Relaxed structures: HfZr2TiSe8

Sheets with different numbers of (100) layers were taken from layered HfZr2TiSe8, stacked as in the bulk. Indices refer to the conventional cell of the ordered crystal (P2/m). Each sheet stands free in vacuum, and its atoms and in-plane lattice relaxed.

HfZr2TiSe8 (P2/m), relaxed in rev-vdW-DF2 (Quantum ESPRESSO):
{"group": "P2/m", "cell": {"a": 6.133, "b": 3.705, "c": 12.817, "beta": 90.06}, "sites": [["Hf", "1a", 0, 0, 0], ["Se", "2m", 0.2582, 0, 0.659], ["Se", "2m", 0.2609, 0, 0.1674], ["Se", "2n", 0.25, 0.5, 0.4243], ["Se", "2n", 0.2593, 0.5, 0.9165], ["Ti", "1c", 0, 0, 0.5], ["Zr", "2n", 0.0004, 0.5, 0.2542]]}

HfZr2TiSe8 (P2/m), relaxed in optB88-vdW (CP2K):
{"group": "P2/m", "cell": {"a": 6.197, "b": 3.736, "c": 12.924, "beta": 90.05}, "sites": [["Hf", "1a", 0, 0, 0], ["Se", "2m", 0.255, 0, 0.6594], ["Se", "2m", 0.2577, 0, 0.1671], ["Se", "2n", 0.2476, 0.5, 0.4239], ["Se", "2n", 0.2559, 0.5, 0.9167], ["Ti", "1c", 0, 0, 0.5], ["Zr", "2n", 0.0006, 0.5, 0.2541]]}

A sheet of HfZr2TiSe8 (P2/m), 1 layer, relaxed in optB88-vdW (CP2K):
12
Lattice="3.7307 0 0 0 12.904 0 0 0 16.2028" pbc="T T F"
Se 1.865 1.087 6.52
Se 0 4.385 6.544
Se 0 10.764 6.481
Se 1.865 7.423 6.557
Hf 0 0 8.101
Zr 1.865 3.278 8.136
Ti 0 6.452 8.101
Zr 1.865 9.626 8.067
Se 1.865 5.481 9.646
Se 0 2.14 9.722
Se 0 8.519 9.659
Se 1.865 11.817 9.683

A sheet of HfZr2TiSe8 (P2/m), 2 layers, relaxed in rev-vdW-DF2 (Quantum ESPRESSO):
24
Lattice="3.7072 0 0 0 12.8222 0 0 0 22.304" pbc="T T F"
Se 1.854 1.081 6.477
Se 0 4.377 6.516
Se 0 10.677 6.462
Se 1.854 7.368 6.56
Hf 0 -0.001 8.061
Zr 1.854 3.256 8.09
Ti 0 6.413 8.105
Zr 1.854 9.562 8.061
Se 1.854 5.434 9.628
Se 0 2.131 9.678
Se 0 8.462 9.657
Se 1.854 11.749 9.651
Se 0 4.356 12.647
Se 0 10.686 12.626
Se 1.854 1.068 12.653
Se 1.854 7.384 12.676
Zr 1.854 3.255 14.243
Ti 0 6.404 14.199
Zr 1.854 9.561 14.214
Hf 0 12.818 14.243
Se 1.854 5.449 15.744
Se 0 2.141 15.842
Se 0 8.441 15.788
Se 1.854 11.736 15.827

A sheet of HfZr2TiSe8 (P2/m), 2 layers, relaxed in optB88-vdW (CP2K):
24
Lattice="3.7323 0 0 0 12.9105 0 0 0 22.304" pbc="T T F"
Se 1.866 1.08 6.449
Se 0 10.758 6.43
Se 0 4.399 6.476
Se 1.866 7.427 6.512
Hf 0 -0.001 8.038
Zr 1.866 9.628 8.022
Zr 1.866 3.276 8.053
Ti 0 6.456 8.061
Se 0 2.147 9.646
Se 1.866 5.468 9.59
Se 0 8.521 9.618
Se 1.866 11.83 9.621
Se 1.866 1.076 12.683
Se 0 4.385 12.686
Se 1.866 7.437 12.714
Se 0 10.759 12.658
Ti 0 6.449 14.243
Zr 1.866 3.277 14.282
Zr 1.866 9.629 14.251
Hf 0 12.906 14.266
Se 1.866 5.479 15.792
Se 0 8.507 15.828
Se 0 2.147 15.874
Se 1.866 11.825 15.855
